Crystal record: Ag2ZnSnTe4 (Ama2)

Ag2ZnSnTe4 was built from Ag2ZnSnTe4 (I-4; itself made from CuGaTe2 by substitution) by rearranging the Ag and Sn atoms into a pattern of space group Ama2.

Method
PBEsol: plane-wave DFT (VASP), gave the structure
SevenNet-0: machine-learned potential, relaxed for itself

Computing times, on virtual CPUs of a shared server
Method | k-points | One run
PBEsol (VASP) | 5×5×4 | 2.2 min on 8 CPUs
SevenNet-0 | n/a | under 1 s on 1 CPU
One run is the wall time to compute the 16-atom cell from scratch, at fixed geometry with those k-points, plus any analysis of its bands, orbitals and charges, which differs between methods.

The density of states is a broadened average over interpolated bands, and can be 20% or more from the value at the Fermi level itself.

Structure
data_Ag2ZnSnTe4
_symmetry_space_group_name_H-M 'Ama2'
_symmetry_Int_Tables_number 40
_cell_length_a 8.941
_cell_length_b 8.923
_cell_length_c 12.57
_cell_angle_alpha 90
_cell_angle_beta 90
_cell_angle_gamma 90
loop_
_atom_site_label
_atom_site_fract_x
_atom_site_fract_y
_atom_site_fract_z
Zn1 0.75 0.2306 0.2496
Ag1 0.25 0.2392 0.2537
Ag2 0 0 0.0112
Sn1 0 0 0.4869
Te1 0.75 0.0038 0.1278
Te2 0.25 0.0055 0.6352
Te3 0.0081 0.2301 0.8678

Properties
Formation energy (eV/atom): PBEsol gives −0.110, SevenNet-0 gives −0.219
Volume per atom (Å³): PBEsol gives 31.34, SevenNet-0 gives 33.58
Bulk modulus (GPa): SevenNet-0 gives 34
Density of states within 0.4 eV of E_F (states/eV per atom): PBEsol gives 0.37

It has no band gap in PBEsol.

Stability
At 0 K, SevenNet-0 finds no imaginary vibration in a supercell of 64 atoms. In PBEsol another ordering, of space group I-4, lies 57 meV/atom lower.